Relaxed structures: Co2Al

Films of Co2Al with (100) faces were cut to different thicknesses. Each has the bulk's composition, and bare surfaces. Indices refer to the conventional cell of the ordered crystal (Cmmm). On the cubic axes of the simpler crystal in which Al and Co aren't told apart, (100) is of the type {110}. The in-plane lattice was held at the bulk's, and all atoms relaxed.

The (100) surface of Co2Al (Cmmm), 4.0 Å film, spin-polarized, relaxed in PBEsol (VASP):
12
Lattice="2.7709 0 0 0 12.0038 0 0 0 14.9966" pbc="T T F"
Al 1.385 3.972 6.351
Al 1.385 8.032 6.351
Co 1.385 0 6.541
Co 0 1.923 6.605
Co 0 6.002 6.634
Co 0 10.081 6.605
Co 0 0 8.363
Co 0 4.079 8.391
Co 0 7.925 8.391
Co 1.385 6.002 8.456
Al 1.385 2.03 8.645
Al 1.385 9.974 8.645

The (100) surface of Co2Al (Cmmm), 6.0 Å film, spin-polarized, relaxed in PBEsol (VASP):
18
Lattice="2.7709 0 0 0 12.0038 0 0 0 16.9933" pbc="T T F"
Al 1.385 4.003 6.424
Al 1.385 8.001 6.424
Co 1.385 0 6.575
Co 0 1.918 6.554
Co 0 6.002 6.627
Co 0 10.085 6.554
Co 0 0 8.497
Al 1.385 2.036 8.497
Co 0 4.047 8.497
Co 1.385 6.002 8.497
Co 0 7.957 8.497
Al 1.385 9.968 8.497
Co 1.385 0 10.419
Co 0 1.918 10.439
Co 0 6.002 10.366
Co 0 10.085 10.439
Al 1.385 4.003 10.569
Al 1.385 8.001 10.569

The (100) surface of Co2Al (Cmmm), 8.0 Å film, spin-polarized, relaxed in PBEsol (VASP):
24
Lattice="2.7709 0 0 0 12.0038 0 0 0 18.9899" pbc="T T F"
Al 1.385 4.007 6.415
Al 1.385 7.996 6.415
Co 1.385 0 6.538
Co 0 1.921 6.542
Co 0 10.083 6.542
Co 0 6.002 6.692
Co 0 0 8.434
Al 1.385 2.013 8.503
Co 0 4.038 8.5
Co 0 7.966 8.5
Al 1.385 9.991 8.503
Co 1.385 6.002 8.561
Co 1.385 0 10.429
Co 0 1.964 10.489
Al 1.385 3.989 10.487
Al 1.385 8.015 10.487
Co 0 10.04 10.489
Co 0 6.002 10.556
Co 0 0 12.298
Co 0 4.081 12.448
Co 0 7.923 12.448
Co 1.385 6.002 12.452
Al 1.385 1.994 12.575
Al 1.385 10.009 12.575
